Relaxed structures: Ru2PtGa3

One point defect at a time was put into Ru2PtGa3: Ga vacancy (next to 6 Ga, 4 Pt and 4 Ru); Ga-on-Ru antisite; Pt vacancy. The perfect cell has 24 atoms. Its lattice was held, and the atoms relaxed.

Ru2PtGa3 (P4/mmm), relaxed in r2SCAN+D3(BJ)-ATM+SOC:
{"group": "P4/mmm", "cell": {"a": 3.039, "c": 8.925}, "sites": [["Ga", "1d", 0.5, 0.5, 0.5], ["Ga", "2h", 0.5, 0.5, 0.1801], ["Pt", "1a", 0, 0, 0], ["Ru", "2g", 0, 0, 0.3327]]}

A neutral Ga vacancy (next to 6 Ga, 4 Pt and 4 Ru) in Ru2PtGa3 (P4/mmm), 24-atom cell, relaxed in r2SCAN:
{"group": "I4mm", "cell": {"a": 6.094, "c": 17.9}, "sites": [["Ga", "2a", 0, 0, 0.1623], ["Ga", "2a", 0, 0, 0.4961], ["Ga", "2a", 0, 0, 0.661], ["Ga", "2a", 0, 0, 0.8408], ["Ga", "2a", 0, 0, 0.9976], ["Ga", "4b", 0, 0.5, 0.1606], ["Ga", "4b", 0, 0.5, 0.3396], ["Ga", "4b", 0, 0.5, 0.4999], ["Pt", "8c", 0.2487, 0.2487, 0.2505], ["Ru", "8c", 0.2484, 0.2484, 0.4167], ["Ru", "8c", 0.2495, 0.2495, 0.0833]]}

A neutral Ga vacancy (next to 6 Ga, 4 Pt and 4 Ru) in Ru2PtGa3 (P4/mmm), 24-atom cell, relaxed in PBEsol:
{"group": "I4mm", "cell": {"a": 6.075, "c": 17.853}, "sites": [["Ga", "2a", 0, 0, 0.1625], ["Ga", "2a", 0, 0, 0.4961], ["Ga", "2a", 0, 0, 0.6618], ["Ga", "2a", 0, 0, 0.8401], ["Ga", "2a", 0, 0, 0.9977], ["Ga", "4b", 0, 0.5, 0.161], ["Ga", "4b", 0, 0.5, 0.3391], ["Ga", "4b", 0, 0.5, 0.4998], ["Pt", "8c", 0.2479, 0.2479, 0.2507], ["Ru", "8c", 0.2485, 0.2485, 0.4165], ["Ru", "8c", 0.2497, 0.2497, 0.0833]]}

A neutral Ga-on-Ru antisite in Ru2PtGa3 (P4/mmm), 24-atom cell, relaxed in r2SCAN:
{"group": "I4mm", "cell": {"a": 6.094, "c": 17.9}, "sites": [["Ga", "2a", 0, 0, 0.173], ["Ga", "8c", 0.2343, 0.2343, 0.7535], ["Ga", "8c", 0.241, 0.241, 0.5856], ["Ga", "8c", 0.2463, 0.2463, 0.4107], ["Pt", "2a", 0, 0, 0.0119], ["Pt", "2a", 0, 0, 0.4922], ["Pt", "4b", 0, 0.5, 0.4998], ["Ru", "2a", 0, 0, 0.3181], ["Ru", "2a", 0, 0, 0.6665], ["Ru", "2a", 0, 0, 0.8426], ["Ru", "4b", 0, 0.5, 0.165], ["Ru", "4b", 0, 0.5, 0.3335]]}

A neutral Ga-on-Ru antisite in Ru2PtGa3 (P4/mmm), 24-atom cell, relaxed in PBEsol:
{"group": "I4mm", "cell": {"a": 6.075, "c": 17.853}, "sites": [["Ga", "2a", 0, 0, 0.1739], ["Ga", "8c", 0.2351, 0.2351, 0.7533], ["Ga", "8c", 0.2426, 0.2426, 0.5857], ["Ga", "8c", 0.2467, 0.2467, 0.4109], ["Pt", "2a", 0, 0, 0.0081], ["Pt", "2a", 0, 0, 0.4934], ["Pt", "4b", 0, 0.5, 0.5], ["Ru", "2a", 0, 0, 0.3201], ["Ru", "2a", 0, 0, 0.6662], ["Ru", "2a", 0, 0, 0.8415], ["Ru", "4b", 0, 0.5, 0.1653], ["Ru", "4b", 0, 0.5, 0.3333]]}

A neutral Pt vacancy in Ru2PtGa3 (P4/mmm), 24-atom cell, relaxed in r2SCAN:
{"group": "I4/mmm", "cell": {"a": 6.094, "c": 17.9}, "sites": [["Ga", "8f", 0.25, 0.25, 0.25], ["Ga", "16m", 0.247, 0.247, 0.0887], ["Pt", "2b", 0, 0, 0.5], ["Pt", "4c", 0, 0.5, 0], ["Ru", "4e", 0, 0, 0.1677], ["Ru", "4e", 0, 0, 0.3336], ["Ru", "8g", 0, 0.5, 0.1647]]}

A neutral Pt vacancy in Ru2PtGa3 (P4/mmm), 24-atom cell, relaxed in PBEsol:
{"group": "I4/mmm", "cell": {"a": 6.075, "c": 17.853}, "sites": [["Ga", "8f", 0.25, 0.25, 0.25], ["Ga", "16m", 0.2462, 0.2462, 0.0881], ["Pt", "2b", 0, 0, 0.5], ["Pt", "4c", 0, 0.5, 0], ["Ru", "4e", 0, 0, 0.1686], ["Ru", "4e", 0, 0, 0.3338], ["Ru", "8g", 0, 0.5, 0.1644]]}

A neutral Pt vacancy in Ru2PtGa3 (P4/mmm), 24-atom cell, relaxed in r2SCAN+D3(BJ)-ATM+SOC:
{"group": "I4/mmm", "cell": {"a": 6.079, "c": 17.851}, "sites": [["Ga", "8f", 0.25, 0.25, 0.25], ["Ga", "16m", 0.2464, 0.2464, 0.0883], ["Pt", "2b", 0, 0, 0.5], ["Pt", "4c", 0, 0.5, 0], ["Ru", "4e", 0, 0, 0.1678], ["Ru", "4e", 0, 0, 0.3341], ["Ru", "8g", 0, 0.5, 0.1647]]}
